Computed properties of SnGeSiCO8 (Imm2)

SnGeSiCO8 was modelled from SnGeSi2O8 (Imm2; itself made from SiO2 by substitution) by replacing 50% of the Si by Hf in an ordered pattern, then replacing Hf by C.

Method
We optimised the atoms and lattice with plane-wave PBEsol, keeping the symmetry. We then ran the hybrid HSE06 on the result. For comparison we relaxed it with the machine-learned potential SevenNet-l3i5.

Computing times, on virtual CPUs of a shared Intel Xeon (Granite Rapids) server
Method | k-points | One run
PBEsol | 5×5×5 | 50 s on 1 CPU
r2SCAN | 5×5×5 | 32 s on 1 CPU
HSE06 | 3×3×3 | 80 s on 1 CPU
SevenNet-l3i5 | n/a | under 1 s on 1 CPU
One run is the wall time to compute the 12-atom cell from scratch, at fixed geometry with those k-points, plus any analysis of its bands, orbitals and charges, which differs between methods.

An atom moved by 1.7 Å as the cell relaxed, so its bonds may not be those that it was built with. The cell's proportions changed by 28% as it relaxed. The formation energy's elemental references include diamond-cubic C.

Structure
The crystal is orthorhombic (Imm2). Its primitive cell in POSCAR format:
SnGeSiCO8
1.0
-2.9839 -3.3682 3.5151
2.9839 3.3682 3.5151
-2.9839 3.3682 -3.5151
O Si C Ge Sn
8 1 1 1 1
Direct
0.2265 0.9592 0.2673
0.2668 0.4387 0.1719
0.6918 0.9592 0.7327
0.2668 0.0949 0.8281
0.8921 0.5939 0.2981
0.7923 0.0952 0.3029
0.2958 0.5939 0.7019
0.7923 0.4894 0.6971
0.9191 0.4191 0.5
0.2611 0.2611 0
0.3114 0.8114 0.5
0.7841 0.7841 0

Properties
Property | PBEsol | HSE06 | SevenNet-l3i5
Band gap (eV) | 2.08 | 3.87 | n/a
Formation energy (eV/atom) | −1.579 | n/a | −1.533
Volume per atom (Å³) | 11.78 | n/a | 12.85
Harmonic-mean electron mass (m_e) | 0.376 | n/a | n/a
Highest TO phonon at Γ (cm⁻¹) | 2424 | n/a | 2534

In PBEsol the valence edge is mainly O p.

Stability
At 0 K, PBEsol finds a vibration that is very soft or unstable.